Tetragonal AgRh4Ti5 from first principles

AgRh4Ti5 was built from RuRh4Al5 (P4/mmm) by replacing Al by Ti, then replacing Ru by Ag.

The DFT code relaxed the cell in r2SCAN, with the DFT code's soft PAW datasets, plane waves to 500 eV, Gaussian smearing of 0.1 eV. A copy was also relaxed with PBEsol and the machine-learned potential PET-OMat-S.

Computing times, on virtual CPUs of a shared Intel Xeon server
Method | k-points | One run
r2SCAN | 10×10×2 | 1.9 min on 1 CPU
PBEsol | 10×10×2 | 80 s on 1 CPU
r2SCAN+rVV10 | 10×10×2 | 79 s on 1 CPU
PET-OMat-S | n/a | under 1 s on 1 CPU
One run is the wall time to compute the 10-atom cell from scratch, at fixed geometry with those k-points, plus any analysis of its bands, orbitals and charges, which differs between methods.

The cell's proportions changed by 25% as it relaxed. The density of states is a broadened average over interpolated bands, and can be 20% or more from the value at the Fermi level itself.

The crystal is tetragonal (P4/mmm). Its primitive cell in POSCAR format:
AgRh4Ti5
1.0
2.9442 0 0
0 2.9442 0
0 0 17.5405
Ti Ag Rh
5 1 4
Direct
0.5 0.5 0.5
0.5 0.5 0.1146
0.5 0.5 0.8854
0.5 0.5 0.306
0.5 0.5 0.694
0 0 0
0 0 0.2127
0 0 0.7873
0 0 0.3981
0 0 0.6019

At 0 K, r2SCAN finds no imaginary vibration at the zone centre, though PET-OMat-S finds it unstable, with imaginary vibration in a supercell of 40 atoms (down to 65i cm⁻¹).

Property | r2SCAN | PBEsol | PET-OMat-S
Formation energy (eV/atom) | −0.610 | −0.584 | −0.577
Volume per atom (Å³) | 15.20 | 14.88 | 15.50
Bulk modulus (GPa) | n/a | 183 | 156
Density of states at E_F (states/eV per atom) | 1.12 | 1.22 | n/a
Shear modulus (GPa) | n/a | 53 | 49
Debye temperature from elasticity (K) | n/a | 341 | 330
Highest phonon at Γ (cm⁻¹) | 298 | 293 | 279

It has no band gap in r2SCAN, and the states at the Fermi level are mainly Ti d.